Relaxed structures: ScRh6P4

In ScRh6P4, one Rh atom in 18 (11-fold site) was replaced by Ru, Ag or Pt. All runs used one cell of 33 atoms, in which the atoms and the lattice relaxed.

ScRh6P4 (P-6), relaxed in r2SCAN:
{"group": "P-6", "cell": {"a": 6.95, "c": 3.68}, "sites": [["P", "1d", "1/3", "2/3", 0.5], ["P", "3j", 0.3652, 0.1707, 0], ["Rh", "3j", 0.1739, 0.7845, 0], ["Rh", "3k", 0.4951, 0.066, 0.5], ["Sc", "1b", 0, 0, 0.5]]}

ScRh6P4 (P-6), relaxed in PBEsol:
{"group": "P-6", "cell": {"a": 6.904, "c": 3.646}, "sites": [["P", "1c", "1/3", "2/3", 0], ["P", "3k", 0.3712, 0.1777, 0.5], ["Rh", "3j", 0.5052, 0.0657, 0], ["Rh", "3k", 0.1795, 0.7899, 0.5], ["Sc", "1a", 0, 0, 0]]}

ScRh6P4 (P-6), relaxed in HSE06:
{"group": "P-6", "cell": {"a": 6.912, "c": 3.645}, "sites": [["P", "1d", "1/3", "2/3", 0.5], ["P", "3j", 0.369, 0.1731, 0], ["Rh", "3j", 0.1743, 0.7861, 0], ["Rh", "3k", 0.4989, 0.0653, 0.5], ["Sc", "1b", 0, 0, 0.5]]}

Ru substituting for Rh (11-fold site) in ScRh6P4 (P-6), 1 in 18, relaxed in r2SCAN (doubtful: the cells may differ in a second way, such as a distortion that only some of them made, so their differences needn't come from the stated change):
33
Lattice="-6.8603 0.033 -3.5707 3.5183 6.0371 -3.7918 3.5334 -5.9968 -3.7118" pbc="T T T"
Rh -1.821 2.643 -7.5
Sc 0.134 0.054 -7.388
Rh -1.144 -2.925 -7.306
Rh 3.348 0.448 -7.324
P 5.159 1.199 -5.741
P 1.667 -4.815 -5.64
Rh 3.687 -3.651 -5.608
Rh 2.055 -1.263 -5.586
Rh 4.942 -1.026 -5.577
P -1.787 1.208 -5.618
Rh 0.224 2.361 -5.582
P 3.476 3.839 -5.569
Rh -1.392 4.763 -5.553
Rh -3.22 -3.641 -5.489
P 0.014 -2.169 -5.46
Rh -4.863 -1.248 -5.455
Rh -1.997 -1.016 -5.458
P 2.027 1.057 -5.519
P -3.441 3.85 -5.456
Rh 1.459 4.986 -5.529
P -1.398 -4.942 -5.422
P -4.881 1.076 -5.399
Rh 1.577 -3.39 -3.826
Rh -1.923 2.646 -3.828
P 3.525 -1.988 -3.744
Sc 0.056 0.025 -3.686
Rh 3.279 0.416 -3.661
Rh 2.254 3.035 -3.716
P 0.063 4.028 -3.713
Rh -1.21 -2.968 -3.62
P -3.399 -1.948 -3.614
Sc -6.818 0.046 -3.575
Ru -3.642 0.442 -3.523

Ru substituting for Rh (11-fold site) in ScRh6P4 (P-6), 1 in 18, relaxed in PBEsol:
33
Lattice="-6.8765 0.0087 -3.6303 3.4396 5.9836 -3.6473 3.4552 -5.993 -3.6481" pbc="T T T"
Rh -1.285 -3.02 -7.27
Sc 0.014 0.001 -7.285
Rh 3.286 0.388 -7.266
Rh -1.963 2.654 -7.289
P -1.46 -4.913 -5.46
P 1.531 -4.837 -5.477
Rh -3.33 -3.667 -5.461
Rh 3.543 -3.677 -5.472
Rh 1.974 -1.255 -5.472
Rh -4.895 -1.245 -5.462
Rh -2.054 -1.086 -5.463
Rh 4.848 -1.094 -5.475
P -4.914 1.076 -5.456
P 1.945 1.064 -5.463
P 4.991 1.146 -5.481
P -1.924 1.158 -5.462
Rh 0.088 2.308 -5.458
P -3.475 3.764 -5.46
P 3.401 3.752 -5.461
Rh -1.453 4.741 -5.458
P -0.042 -2.227 -5.446
Rh 1.388 4.894 -5.444
Rh 1.472 -3.332 -3.658
P 3.449 -2.004 -3.656
Rh 3.282 0.383 -3.663
Rh -1.999 2.687 -3.656
Rh -1.298 -3.043 -3.632
P -3.434 -1.967 -3.634
Sc -6.833 0.019 -3.634
Sc -0.009 -0.002 -3.637
Ru -3.598 0.42 -3.631
Rh 2.144 2.928 -3.637
P 0.006 3.986 -3.635

Ru substituting for Rh (11-fold site) in ScRh6P4 (P-6), 1 in 18, relaxed in HSE06 (doubtful: the cells may differ in a second way, such as a distortion that only some of them made, so their differences needn't come from the stated change):
33
Lattice="-6.8197 0.0434 -3.5436 3.496 6.0168 -3.778 3.5074 -5.9479 -3.6558" pbc="T T T"
Rh -1.826 2.694 -7.443
Sc 0.135 0.077 -7.323
Rh -1.169 -2.926 -7.249
Rh 3.36 0.467 -7.239
P 5.101 1.219 -5.679
P 1.627 -4.761 -5.557
P -1.803 1.226 -5.572
Rh 3.64 -3.619 -5.548
Rh 2.039 -1.222 -5.528
Rh 4.927 -1.007 -5.523
P 2.027 1.088 -5.46
Rh 0.204 2.353 -5.539
P 3.46 3.812 -5.549
Rh -1.373 4.773 -5.526
Rh 1.455 4.967 -5.491
Rh -3.22 -3.613 -5.44
P 0.016 -2.163 -5.421
Rh -4.835 -1.202 -5.401
Rh -1.975 -1 -5.41
P -4.834 1.111 -5.357
P -3.406 3.823 -5.447
P -1.37 -4.867 -5.338
Rh 1.543 -3.314 -3.776
Rh -1.939 2.696 -3.816
P 3.498 -1.964 -3.703
Sc 0.049 0.031 -3.652
Rh 2.213 2.998 -3.71
P 0.06 4.018 -3.693
Rh -1.237 -2.971 -3.596
P -3.38 -1.925 -3.58
Rh 3.296 0.422 -3.617
Sc -6.772 0.056 -3.546
Ru -3.574 0.453 -3.473

Ag substituting for Rh (11-fold site) in ScRh6P4 (P-6), 1 in 18, relaxed in r2SCAN (doubtful: the cells may differ in a second way, such as a distortion that only some of them made, so their differences needn't come from the stated change):
33
Lattice="-6.9482 -0.0428 -3.5968 3.5516 5.9613 -3.6748 3.561 -6.0634 -3.8336" pbc="T T T"
P 3.623 -2.074 -7.491
Sc 7.053 -0.108 -7.483
Rh 3.362 0.301 -7.457
Sc 0.099 -0.111 -7.393
Rh -1.874 2.498 -7.444
P 0.123 3.777 -7.352
Rh -1.165 -3.209 -7.268
P 1.776 -4.899 -5.66
Rh 3.715 -3.708 -5.654
P 5.182 1.083 -5.66
Rh -3.324 -3.704 -5.552
Rh 2.042 -1.361 -5.641
Rh 4.984 -1.146 -5.571
P 2.043 0.958 -5.624
P -1.721 1.096 -5.591
P -1.53 -5.013 -5.54
P 0.009 -2.3 -5.493
Rh -4.959 -1.323 -5.518
Rh -1.999 -1.135 -5.545
Rh 0.24 2.283 -5.488
Rh -1.457 4.71 -5.515
Rh 1.468 4.907 -5.491
P 3.497 3.765 -5.431
P -3.483 3.733 -5.328
Rh 1.582 -3.473 -3.865
P 3.552 -2.05 -3.779
Rh 3.292 0.343 -3.793
Sc 0.035 -0.095 -3.724
Ag -3.602 0.338 -3.716
Rh -1.913 2.557 -3.746
Rh -1.205 -3.014 -3.581
Rh 2.29 3.018 -3.56
P 1.906 1.021 -2.049

Ag substituting for Rh (11-fold site) in ScRh6P4 (P-6), 1 in 18, relaxed in PBEsol:
33
Lattice="-6.9608 0.0017 -3.6376 3.4818 5.9759 -3.643 3.4898 -5.9865 -3.6529" pbc="T T T"
Rh -1.319 -3.204 -7.28
P 3.492 -1.973 -7.301
Sc 0.021 -0.008 -7.288
Sc 6.923 -0.011 -7.282
Rh 3.318 0.399 -7.297
Rh -1.99 2.654 -7.289
P 0.016 3.866 -7.281
P -5.074 1.101 -5.554
Rh -3.417 -3.628 -5.479
Rh 3.56 -3.605 -5.485
P -0.04 -2.255 -5.488
Rh 1.976 -1.248 -5.482
Rh -2.043 -1.101 -5.523
P -1.823 1.145 -5.519
P 1.975 1.067 -5.468
P 5.033 1.142 -5.463
P 3.441 3.768 -5.45
Rh -1.507 4.768 -5.467
Rh 1.417 4.908 -5.455
P -1.583 -4.887 -5.394
P 1.634 -4.817 -5.423
Rh -4.991 -1.204 -5.448
Rh 4.904 -1.101 -5.428
Rh 0.126 2.338 -5.435
P -3.515 3.738 -5.44
Sc -0.006 -0.038 -3.657
Ag -3.552 0.346 -3.662
Rh 3.302 0.4 -3.654
Rh -2.01 2.635 -3.659
Rh 1.483 -3.325 -3.634
Rh -1.301 -3.014 -3.638
P 3.472 -1.985 -3.643
Rh 2.184 2.972 -3.629

Ag substituting for Rh (11-fold site) in ScRh6P4 (P-6), 1 in 18, relaxed in HSE06 (doubtful: the cells may differ in a second way, such as a distortion that only some of them made, so their differences needn't come from the stated change):
33
Lattice="-6.8978 -0.0309 -3.5456 3.544 5.9382 -3.677 3.5532 -6.0139 -3.7941" pbc="T T T"
Sc 7.06 -0.071 -7.452
P 3.63 -2.03 -7.436
Rh 3.413 0.325 -7.381
Rh -1.845 2.549 -7.396
Sc 0.124 -0.077 -7.331
P 0.143 3.77 -7.298
Rh -1.17 -3.229 -7.199
P 1.771 -4.841 -5.601
Rh 3.701 -3.671 -5.635
Rh 2.054 -1.321 -5.594
P 2.068 0.993 -5.566
P -1.719 1.116 -5.561
P 5.143 1.101 -5.642
P -1.488 -4.942 -5.453
Rh -3.302 -3.669 -5.484
P 0.035 -2.303 -5.453
Rh -4.919 -1.287 -5.479
Rh -1.944 -1.121 -5.505
Rh 4.986 -1.133 -5.527
Rh -1.429 4.719 -5.456
Rh 1.485 4.898 -5.46
Rh 0.242 2.279 -5.44
P 3.494 3.748 -5.422
P -3.434 3.712 -5.302
Rh 1.573 -3.401 -3.838
P 3.546 -2.028 -3.755
Rh 3.33 0.353 -3.758
Sc 0.034 -0.085 -3.696
Ag -3.545 0.318 -3.674
Rh -1.925 2.583 -3.723
Rh 2.276 2.996 -3.564
Rh -1.221 -3.009 -3.539
P 1.915 1.039 -2.03

Pt substituting for Rh (11-fold site) in ScRh6P4 (P-6), 1 in 18, relaxed in r2SCAN (doubtful: the cells may differ in a second way, such as a distortion that only some of them made, so their differences needn't come from the stated change):
33
Lattice="-6.9215 -0.0699 -3.6344 3.5268 5.9507 -3.6451 3.5137 -6.0679 -3.8517" pbc="T T T"
P 3.561 -2.121 -7.492
Sc 7.028 -0.131 -7.486
Rh 3.294 0.269 -7.506
P -3.4 -2.13 -7.419
Sc 0.067 -0.136 -7.415
Rh -1.87 2.454 -7.434
P 0.087 3.829 -7.356
Rh -1.175 -3.102 -7.296
P -1.5 -5.07 -5.665
P 1.72 -4.923 -5.673
Rh 2.013 -1.394 -5.66
P 2.013 0.927 -5.656
Rh -3.294 -3.756 -5.573
Rh 3.694 -3.747 -5.642
Rh -4.954 -1.4 -5.604
Rh 4.913 -1.136 -5.607
P -4.968 0.92 -5.639
P -1.754 1.084 -5.572
P 5.153 1.081 -5.627
P -0.03 -2.279 -5.488
Rh -2.048 -1.123 -5.524
Rh 0.222 2.26 -5.494
Rh -1.466 4.625 -5.494
Rh 1.431 4.891 -5.495
P 3.449 3.743 -5.425
P -3.504 3.725 -5.34
Rh 1.562 -3.503 -3.866
Rh 3.257 0.333 -3.823
Sc 0.035 -0.076 -3.718
Pt -3.744 0.325 -3.742
Rh -1.908 2.48 -3.725
Rh -1.214 -3.027 -3.601
Rh 2.276 2.997 -3.536

Pt substituting for Rh (11-fold site) in ScRh6P4 (P-6), 1 in 18, relaxed in PBEsol (doubtful: the cells may differ in a second way, such as a distortion that only some of them made, so their differences needn't come from the stated change):
33
Lattice="-6.8836 -0.0581 -3.6132 3.496 5.9239 -3.6209 3.4863 -6.0233 -3.7947" pbc="T T T"
P -3.389 -2.098 -7.351
Sc 6.966 -0.112 -7.405
Rh 3.319 0.287 -7.431
Rh -1.894 2.506 -7.353
Sc 0.051 -0.115 -7.348
P 0.071 3.828 -7.297
Rh -1.207 -3.104 -7.25
P -1.486 -4.996 -5.586
P 1.657 -4.883 -5.592
Rh 3.633 -3.708 -5.576
Rh 2.011 -1.349 -5.596
Rh 4.884 -1.139 -5.551
P -4.939 0.958 -5.582
P 2.004 0.964 -5.588
P 5.07 1.086 -5.56
Rh -3.307 -3.718 -5.517
P -0.018 -2.279 -5.458
Rh -4.913 -1.355 -5.547
Rh -2.034 -1.13 -5.484
P -1.794 1.087 -5.52
Rh -1.449 4.631 -5.453
Rh 1.422 4.848 -5.461
Rh 0.184 2.262 -5.449
P 3.437 3.703 -5.406
P -3.471 3.689 -5.333
Rh 1.527 -3.424 -3.795
Rh 3.284 0.343 -3.776
Sc 0.028 -0.064 -3.685
Pt -3.673 0.334 -3.711
Rh -1.924 2.52 -3.679
Rh -1.241 -3.045 -3.59
P 0.039 3.932 -3.618
Rh 2.226 2.946 -3.534

Pt substituting for Rh (11-fold site) in ScRh6P4 (P-6), 1 in 18, relaxed in HSE06 (doubtful: the cells may differ in a second way, such as a distortion that only some of them made, so their differences needn't come from the stated change):
33
Lattice="-6.8781 -0.0668 -3.6034 3.5062 5.9151 -3.6213 3.4948 -6.0287 -3.8203" pbc="T T T"
P -3.375 -2.115 -7.36
P 3.546 -2.103 -7.434
Sc 0.068 -0.128 -7.356
Sc 6.992 -0.125 -7.434
Rh 3.309 0.264 -7.444
Rh -1.862 2.474 -7.367
P 0.088 3.808 -7.299
Rh -1.189 -3.11 -7.243
P -1.473 -5.02 -5.606
P 1.695 -4.881 -5.627
Rh 3.669 -3.725 -5.603
Rh -4.923 -1.38 -5.565
Rh 2.002 -1.376 -5.616
Rh 4.894 -1.133 -5.566
P -4.922 0.927 -5.593
P 2.019 0.934 -5.605
P 5.102 1.083 -5.585
Rh -3.279 -3.732 -5.52
P -0.027 -2.285 -5.454
Rh -2.024 -1.115 -5.482
P -1.759 1.09 -5.531
Rh 1.427 4.86 -5.461
Rh 0.218 2.246 -5.445
P 3.431 3.702 -5.396
Rh -1.456 4.61 -5.446
P -3.477 3.682 -5.305
Rh 1.549 -3.458 -3.829
Rh 3.274 0.328 -3.795
Sc 0.031 -0.074 -3.692
Pt -3.693 0.316 -3.712
Rh -1.909 2.497 -3.69
Rh -1.225 -3.025 -3.579
Rh 2.247 2.962 -3.521
